Monoclinic Li2Ta5NbO16 from first principles

Li2Ta5NbO16 was modelled from LiNb3O8 (P21/c) by replacing 83.3% of the Nb by Ta in an ordered pattern.

We optimised the atoms and lattice with plane-wave r2SCAN in our DFT code, keeping the symmetry. We then ran the hybrid HSE06 (Quantum ESPRESSO) on the result.

Computing times, on virtual CPUs of a shared Intel Xeon server
Method | k-points | One run
r2SCAN (our DFT code) | 3×4×2 | 2.6 min on 4 CPUs
r2SCAN+rVV10 (our DFT code) | 3×4×2 | 2.2 min on 2 CPUs
HSE06 (Quantum ESPRESSO) | 2×2×1 | not given
DD-RSH-CAM (VASP) | 2×2×1 | not given
PBEsol+DMFT (w2dynamics) | 8×6×2 | not given
One run is the wall time to compute the 48-atom cell from scratch, at fixed geometry with those k-points, plus any analysis of its bands, orbitals and charges, which differs between methods. One run of DD-RSH-CAM (VASP) leaves out the run for its permittivity. DMFT's k-points and times are for primitive cells, which can have fewer atoms, and one run covers its bands and all the iterations of its loop.

A static permittivity above about 25 can be sensitive to the pseudopotential for Ta. Programs then differ by 10 to 40%, and two that agree can share an error.

data_Li2Ta5NbO16
_symmetry_space_group_name_H-M 'Pc'
_symmetry_Int_Tables_number 7
_cell_length_a 7.492
_cell_length_b 5.041
_cell_length_c 15.241
_cell_angle_alpha 90
_cell_angle_beta 107.45
_cell_angle_gamma 90
loop_
_atom_site_label
_atom_site_fract_x
_atom_site_fract_y
_atom_site_fract_z
Li1 0.74 0.5062 0.0784
Li2 0.2635 0.0077 0.4213
O1 0.9593 0.1717 0.8986
O2 0.0389 0.3266 0.101
O3 0.6474 0.6846 0.4514
O4 0.3522 0.1838 0.0485
O5 0.7768 0.3347 0.3454
O6 0.2213 0.1686 0.6547
O7 0.9167 0.6831 0.2182
O8 0.0815 0.1827 0.282
O9 0.2646 0.6496 0.3454
O10 0.7357 0.1529 0.1542
O11 0.5848 0.1613 0.7845
O12 0.414 0.3405 0.215
O13 0.1459 0.3567 0.4613
O14 0.8532 0.1443 0.5394
O15 0.4995 0.1869 0.4015
O16 0.5005 0.6879 0.0984
Ta1 0.4876 0.5103 0.3369
Nb1 0.5158 0.0094 0.1621
Ta2 0.7508 0.0063 0.4221
Ta3 0.2478 0.5036 0.0786
Ta4 0.0014 0.5101 0.334
Ta5 0.0006 0.0072 0.1669

Property | Method and value
Band gap (eV) | r2SCAN gives 4.10, HSE06 gives 5.20
Formation energy (eV/atom) | r2SCAN gives −3.012
Volume per atom (Å³) | r2SCAN gives 11.44
Mean static permittivity | r2SCAN gives 28.4

In r2SCAN the valence edge is mainly O p; the conduction edge is mainly Ta d. Dynamical mean-field theory (PBEsol+DMFT in w2dynamics; U = 3.1 eV and J = 0.48 eV on Nb d; a static U of 8 eV on O p) describes the paramagnet at 600 K. Such results depend on U and J, and a gap is typically 0.6 eV off. The paramagnet is an insulator, whose states are 1% Nb d just below the gap and 36% just above. It has a gap of about 4.8 eV and no large unscreened d moment.

At 0 K, r2SCAN finds no imaginary vibration at the zone centre.